Relaxed structures: Sc3In2AlN6

In Sc3In2AlN6, every In atom was replaced by Ga or Y. Each began in the structure of Sc3In2AlN6, and the atoms and the lattice relaxed within its symmetry.

Sc3Y2AlN6 (P3m1), held on the lattice of Sc3In2AlN6, relaxed in PBE (VASP):
{"group": "P3m1", "cell": {"a": 3.49, "c": 16.373}, "sites": [["Al", "1a", 0, 0, 0.4928], ["N", "1a", 0, 0, 0.3059], ["N", "1a", 0, 0, 0.6059], ["N", "1a", 0, 0, 0.955], ["N", "1b", "1/3", "2/3", 0.1431], ["N", "1b", "1/3", "2/3", 0.4672], ["N", "1b", "1/3", "2/3", 0.7916], ["Sc", "1a", 0, 0, 0.1787], ["Sc", "1a", 0, 0, 0.8279], ["Sc", "1b", "1/3", "2/3", 0.3393], ["Y", "1b", "1/3", "2/3", 0.0022], ["Y", "1b", "1/3", "2/3", 0.6505]]}
